Relaxed structures: InGa2N3

A uniaxial stress strained InGa2N3 along [001]. Positive strain is tensile. Indices refer to the conventional cell of the ordered crystal (I-4m2). The atoms and the rest of the lattice relaxed, so that the only stress is the imposed one.

InGa2N3 (I-4m2), relaxed in PBE (GPAW):
{"group": "I-4m2", "cell": {"a": 3.344, "c": 14.301}, "sites": [["Ga", "4e", 0, 0, 0.1721], ["In", "2b", 0, 0, 0.5], ["N", "2c", 0, 0.5, 0.25], ["N", "4f", 0, 0.5, 0.5947]]}

InGa2N3 (I-4m2), relaxed in PBE+D3(BJ) (CP2K):
{"group": "I-4m2", "cell": {"a": 3.313, "c": 14.213}, "sites": [["Ga", "4e", 0, 0, 0.173], ["In", "2b", 0, 0, 0.5], ["N", "2c", 0, 0.5, 0.25], ["N", "4f", 0, 0.5, 0.5968]]}

InGa2N3 (I-4m2), -2% uniaxial strain along [001], relaxed in PBEsol (VASP):
{"group": "I-4m2", "cell": {"a": 3.308, "c": 13.794}, "sites": [["Ga", "4e", 0, 0, 0.1731], ["In", "2b", 0, 0, 0.5], ["N", "2c", 0, 0.5, 0.25], ["N", "4f", 0, 0.5, 0.5971]]}

InGa2N3 (I-4m2), -2% uniaxial strain along [001], relaxed in PBE (GPAW):
{"group": "I-4m2", "cell": {"a": 3.37, "c": 14.015}, "sites": [["Ga", "4e", 0, 0, 0.1723], ["In", "2b", 0, 0, 0.5], ["N", "2c", 0, 0.5, 0.25], ["N", "4f", 0, 0.5, 0.5949]]}

InGa2N3 (I-4m2), -1% uniaxial strain along [001], relaxed in PBEsol (VASP):
{"group": "I-4m2", "cell": {"a": 3.295, "c": 13.934}, "sites": [["Ga", "4e", 0, 0, 0.173], ["In", "2b", 0, 0, 0.5], ["N", "2c", 0, 0.5, 0.25], ["N", "4f", 0, 0.5, 0.5969]]}

InGa2N3 (I-4m2), -1% uniaxial strain along [001], relaxed in PBE (GPAW):
{"group": "I-4m2", "cell": {"a": 3.357, "c": 14.158}, "sites": [["Ga", "4e", 0, 0, 0.1722], ["In", "2b", 0, 0, 0.5], ["N", "2c", 0, 0.5, 0.25], ["N", "4f", 0, 0.5, 0.5948]]}

InGa2N3 (I-4m2), +1% uniaxial strain along [001], relaxed in PBEsol (VASP):
{"group": "I-4m2", "cell": {"a": 3.27, "c": 14.216}, "sites": [["Ga", "4e", 0, 0, 0.1728], ["In", "2b", 0, 0, 0.5], ["N", "2c", 0, 0.5, 0.25], ["N", "4f", 0, 0.5, 0.5967]]}

InGa2N3 (I-4m2), +1% uniaxial strain along [001], relaxed in PBE (GPAW):
{"group": "I-4m2", "cell": {"a": 3.332, "c": 14.444}, "sites": [["Ga", "4e", 0, 0, 0.1721], ["In", "2b", 0, 0, 0.5], ["N", "2c", 0, 0.5, 0.25], ["N", "4f", 0, 0.5, 0.5946]]}

InGa2N3 (I-4m2), +2% uniaxial strain along [001], relaxed in PBEsol (VASP):
{"group": "I-4m2", "cell": {"a": 3.259, "c": 14.357}, "sites": [["Ga", "4e", 0, 0, 0.1728], ["In", "2b", 0, 0, 0.5], ["N", "2c", 0, 0.5, 0.25], ["N", "4f", 0, 0.5, 0.5965]]}

InGa2N3 (I-4m2), +2% uniaxial strain along [001], relaxed in PBE (GPAW):
{"group": "I-4m2", "cell": {"a": 3.32, "c": 14.587}, "sites": [["Ga", "4e", 0, 0, 0.172], ["In", "2b", 0, 0, 0.5], ["N", "2c", 0, 0.5, 0.25], ["N", "4f", 0, 0.5, 0.5945]]}

InGa2N3 (I-4m2), +2% uniaxial strain along [001], relaxed in r2SCAN (VASP):
{"group": "I-4m2", "cell": {"a": 3.267, "c": 14.396}, "sites": [["Ga", "4e", 0, 0, 0.1728], ["In", "2b", 0, 0, 0.5], ["N", "2c", 0, 0.5, 0.25], ["N", "4f", 0, 0.5, 0.5965]]}

InGa2N3 (I-4m2), +2% uniaxial strain along [001], relaxed in PBE+D3(BJ) (CP2K):
{"group": "I-4m2", "cell": {"a": 3.289, "c": 14.497}, "sites": [["Ga", "4e", 0, 0, 0.1728], ["In", "2b", 0, 0, 0.5], ["N", "2c", 0, 0.5, 0.25], ["N", "4f", 0, 0.5, 0.5965]]}

InGa2N3 (I-4m2), +2% uniaxial strain along [001], other dimensions held, relaxed in PBEsol (VASP):
{"group": "I-4m2", "cell": {"a": 3.282, "c": 14.357}, "sites": [["Ga", "4e", 0, 0, 0.1728], ["In", "2b", 0, 0, 0.5], ["N", "2c", 0, 0.5, 0.25], ["N", "4f", 0, 0.5, 0.5965]]}

InGa2N3 (I-4m2), +2% uniaxial strain along [001], other dimensions held, relaxed in PBE (GPAW):
{"group": "I-4m2", "cell": {"a": 3.344, "c": 14.587}, "sites": [["Ga", "4e", 0, 0, 0.172], ["In", "2b", 0, 0, 0.5], ["N", "2c", 0, 0.5, 0.25], ["N", "4f", 0, 0.5, 0.5945]]}
